Relaxed structures: GeSiO4

A uniaxial stress strained GeSiO4 along [100]. Positive strain is tensile. Indices refer to the conventional cell of the ordered crystal (Cmmm). On the tetragonal axes of the simpler crystal in which Si and Ge aren't told apart, [100] is of the type <110>. The atoms and the rest of the lattice relaxed, so that the only stress is the imposed one.

GeSiO4 (Cmmm), -1.5% uniaxial strain along [100], relaxed in PBEsol (VASP):
{"group": "Cmmm", "cell": {"a": 5.971, "b": 6.121, "c": 2.8}, "sites": [["Ge", "2c", 0, 0.5, 0.5], ["O", "4g", 0.2035, 0.5, 0], ["O", "4j", 0, 0.1865, 0.5], ["Si", "2a", 0, 0, 0]]}

GeSiO4 (Cmmm), -0.75% uniaxial strain along [100], relaxed in PBEsol (VASP):
{"group": "Cmmm", "cell": {"a": 6.017, "b": 6.125, "c": 2.793}, "sites": [["Ge", "2c", 0, 0.5, 0.5], ["O", "4g", 0.2034, 0.5, 0], ["O", "4j", 0, 0.1862, 0.5], ["Si", "2a", 0, 0, 0]]}

GeSiO4 (Cmmm), +0.75% uniaxial strain along [100], relaxed in PBEsol (VASP):
{"group": "Cmmm", "cell": {"a": 6.108, "b": 6.134, "c": 2.778}, "sites": [["Ge", "2c", 0, 0.5, 0.5], ["O", "4g", 0.2029, 0.5, 0], ["O", "4j", 0, 0.1856, 0.5], ["Si", "2a", 0, 0, 0]]}

GeSiO4 (Cmmm), +1.5% uniaxial strain along [100], relaxed in PBEsol (VASP):
{"group": "Cmmm", "cell": {"a": 6.139, "b": 6.153, "c": 2.771}, "sites": [["Ge", "2c", 0, 0.5, 0.5], ["O", "4h", 0.1853, 0, 0.5], ["O", "4i", 0, 0.2975, 0], ["Si", "2a", 0, 0, 0]]}

GeSiO4 (Cmmm), +1.5% uniaxial strain along [100], other dimensions held, relaxed in PBEsol (VASP):
{"group": "Cmmm", "cell": {"a": 6.129, "b": 6.153, "c": 2.785}, "sites": [["Ge", "2c", 0, 0.5, 0.5], ["O", "4h", 0.1854, 0, 0.5], ["O", "4i", 0, 0.2975, 0], ["Si", "2a", 0, 0, 0]]}
